Trigonal BiGe6As from first principles

This crystal was derived from Sb (R-3m) by replacing 25% of the Sb by Bi in an ordered pattern, then replacing 50% of the Bi by As in an ordered pattern, then replacing Sb by Ge.

VASP relaxed the cell in PBEsol, with PBE PAW potentials (Ge_d, As, Bi_d), a 500 eV cutoff, Gaussian smearing of 0.1 eV. A copy was also relaxed with the machine-learned potential PET-OMat-S.

Computing times, on virtual CPUs of a shared Intel Xeon server
Method | k-points | One run
PBEsol (VASP) | 6×6×6 | 2.1 min on 1 CPU
r2SCAN+rVV10 (VASP) | 6×6×6 | 8.1 min on 1 CPU
HSE06 (VASP) | 3×3×3 | 6.2 min on 8 CPUs
PET-OMat-S | n/a | under 1 s on 1 CPU
One run is the wall time to compute the 8-atom cell from scratch, at fixed geometry with those k-points, plus any analysis of its bands, orbitals and charges, which differs between methods.

A machine-learned potential finds that this structure, once disturbed, distorts and gains at least 61 meV per atom. The density of states is a broadened average over interpolated bands, and can be 20% or more from the value at the Fermi level itself.

The crystal is trigonal, R3m (No. 160, hexagonal axes), with a = 7.674 Å, c = 9.779 Å. Its sites are Ge 9b (0.0706, 0.5353, 0.257), 9b (0.1718, 0.3435, 0.066); As 3a (0, 0, 0.208); Bi 3a (0, 0, 0.825).

Formation energy (eV/atom): PBEsol gives 0.236, PET-OMat-S gives 0.276
Volume per atom (Å³): PBEsol gives 20.78, PET-OMat-S gives 22.61
Density of states at E_F (states/eV per atom): PBEsol gives 0.49

It has no band gap in PBEsol. With 8×8×8 k-points in place of 6×6×6, PBEsol gives a density of states at E_F of 0.45 states/eV per atom.

At 0 K, PET-OMat-S finds it unstable against strain. In PBEsol it is unstable against its elements.